Relaxed structures: YSc2InN4

One point defect at a time was put into YSc2InN4: N vacancy (next to 1 In, 1 Sc and 4 Y); In vacancy. The perfect cell has 32 atoms. Its lattice was held, and the atoms relaxed.

A neutral N vacancy (next to 1 In, 1 Sc and 4 Y) in YSc2InN4 (P4mm), 32-atom cell, spin-polarized, relaxed in PBE (VASP):
{"group": "I4mm", "cell": {"a": 6.607, "c": 18.79}, "sites": [["In", "2a", 0, 0, 0.2497], ["In", "2a", 0, 0, 0.7406], ["In", "4b", 0, 0.5, 0.2434], ["N", "2a", 0, 0, 0.1223], ["N", "2a", 0, 0, 0.6193], ["N", "2a", 0, 0, 0.8851], ["N", "4b", 0, 0.5, 0.1209], ["N", "4b", 0, 0.5, 0.3822], ["N", "8c", 0.245, 0.245, 0.7455], ["N", "8c", 0.2478, 0.2478, 0.5041], ["Sc", "2a", 0, 0, 0.004], ["Sc", "2a", 0, 0, 0.5107], ["Sc", "4b", 0, 0.5, 0.003], ["Sc", "8c", 0.2476, 0.2476, 0.1218], ["Y", "8c", 0.2453, 0.2453, 0.8749]]}

A neutral In vacancy in YSc2InN4 (P4mm), 32-atom cell, relaxed in PBE (VASP):
{"group": "I4mm", "cell": {"a": 6.607, "c": 18.79}, "sites": [["In", "2a", 0, 0, 0.7418], ["In", "4b", 0, 0.5, 0.2435], ["N", "2a", 0, 0, 0.1179], ["N", "2a", 0, 0, 0.3903], ["N", "2a", 0, 0, 0.6183], ["N", "2a", 0, 0, 0.8871], ["N", "4b", 0, 0.5, 0.1212], ["N", "4b", 0, 0.5, 0.3837], ["N", "8c", 0.2345, 0.2345, 0.7452], ["N", "8c", 0.2491, 0.2491, 0.0058], ["Sc", "2a", 0, 0, 0.0019], ["Sc", "2a", 0, 0, 0.5048], ["Sc", "4b", 0, 0.5, 0.0034], ["Sc", "8c", 0.2455, 0.2455, 0.123], ["Y", "8c", 0.2475, 0.2475, 0.3737]]}
